Relaxed structures: W2MoS6

One point defect at a time was put into a sheet of W2MoS6: S vacancy (next to 2 Mo and 1 W); W vacancy (site 1 of 2); W vacancy (site 2 of 2). The perfect cell has 27 atoms. Its lattice was held, and the atoms relaxed.

A sheet of W2MoS6, relaxed in PBE (GPAW):
27
Lattice="1.8059 -9.3843 0 7.2252 6.2563 0 0 0 16.1422" pbc="T T F"
S 2.405 -7.647 6.5
S 4.817 -5.561 6.503
S 1.803 -4.519 6.5
S 7.228 -3.475 6.502
S 4.215 -2.433 6.503
S 1.201 -1.391 6.5
S 6.626 -0.347 6.502
S 3.613 0.695 6.503
S 6.024 2.781 6.502
W 3.612 -4.171 8.071
W 9.024 -3.129 8.071
Mo 6.027 -2.084 8.071
W 3.01 -1.043 8.071
W 8.422 -0.001 8.071
Mo 5.425 1.044 8.071
W 2.408 2.085 8.071
W 7.82 3.127 8.071
Mo 4.823 4.172 8.071
S 2.405 -7.647 9.641
S 4.817 -5.561 9.638
S 1.803 -4.519 9.641
S 7.228 -3.475 9.639
S 4.215 -2.433 9.638
S 1.201 -1.391 9.641
S 6.626 -0.347 9.639
S 3.613 0.695 9.638
S 6.024 2.781 9.639

A neutral S vacancy (next to 2 Mo and 1 W) in a sheet of W2MoS6, 27-atom cell, relaxed in PBE (GPAW):
26
Lattice="1.8059 -9.3843 0 7.2252 6.2563 0 0 0 16.1422" pbc="T T F"
S 2.405 -7.647 6.513
S 4.832 -5.542 6.506
S 1.808 -4.497 6.497
S 7.204 -3.484 6.505
S 4.214 -2.433 6.544
S 1.214 -1.409 6.497
S 6.601 -0.347 6.505
S 3.634 0.684 6.506
S 6.021 2.781 6.463
Mo 5.445 1.088 8.042
W 7.777 3.119 8.028
Mo 4.858 4.138 8.042
W 3.612 -4.171 8.098
Mo 6.026 -2.084 8.1
W 3.01 -1.042 8.098
W 8.404 0.018 8.066
W 2.434 2.09 8.069
W 7.208 6.231 8.066
S 2.403 -7.647 9.623
S 4.874 -5.586 9.637
S 1.737 -4.499 9.634
S 7.248 -3.538 9.64
S 1.147 -1.434 9.634
S 6.621 -0.281 9.64
S 3.657 0.739 9.637
S 4.212 -2.433 9.671

A neutral W vacancy (site 1 of 2) in a sheet of W2MoS6, 27-atom cell, spin-polarized, relaxed in PBE (GPAW):
26
Lattice="1.8059 -9.3843 0 7.2252 6.2563 0 0 0 16.1422" pbc="T T F"
S 2.322 -7.663 6.507
S 4.83 -5.547 6.525
S 1.828 -4.546 6.518
S 7.206 -3.477 6.495
S 4.229 -2.43 6.5
S 1.214 -1.356 6.518
S 6.605 -0.353 6.495
S 3.63 0.687 6.525
S 6.037 2.784 6.501
W 3.674 -4.186 8.071
W 0.616 -3.125 8.071
W 8.983 -3.102 8.071
Mo 6.021 -2.085 8.071
W 3.062 -1.005 8.071
W 8.394 -0.042 8.071
Mo 5.424 1.047 8.071
Mo 4.823 4.169 8.071
S 2.322 -7.663 9.634
S 4.83 -5.547 9.616
S 1.828 -4.546 9.623
S 7.206 -3.477 9.646
S 4.229 -2.43 9.641
S 1.214 -1.356 9.623
S 6.605 -0.353 9.646
S 3.63 0.687 9.616
S 6.037 2.784 9.64

A neutral W vacancy (site 2 of 2) in a sheet of W2MoS6, 27-atom cell, spin-polarized, relaxed in PBE (GPAW):
26
Lattice="1.8059 -9.3843 0 7.2252 6.2563 0 0 0 16.1422" pbc="T T F"
S 2.411 -7.646 6.503
S 4.817 -5.572 6.502
S 1.836 -4.555 6.502
S 7.239 -3.487 6.511
S 4.184 -2.439 6.52
S 1.218 -1.346 6.502
S 6.632 -0.331 6.511
S 3.609 0.706 6.502
S 5.994 2.776 6.516
W 1.221 -6.239 8.071
W 3.581 -4.212 8.071
Mo 6.021 -2.085 8.071
W 2.966 -1.016 8.071
W 0.023 -0.01 8.071
Mo 5.421 1.084 8.071
W 2.41 2.086 8.071
Mo 4.834 4.133 8.071
S 2.411 -7.646 9.638
S 4.817 -5.572 9.639
S 1.836 -4.555 9.639
S 7.239 -3.487 9.63
S 4.184 -2.439 9.621
S 1.218 -1.346 9.639
S 6.632 -0.331 9.63
S 3.609 0.706 9.639
S 5.994 2.776 9.625
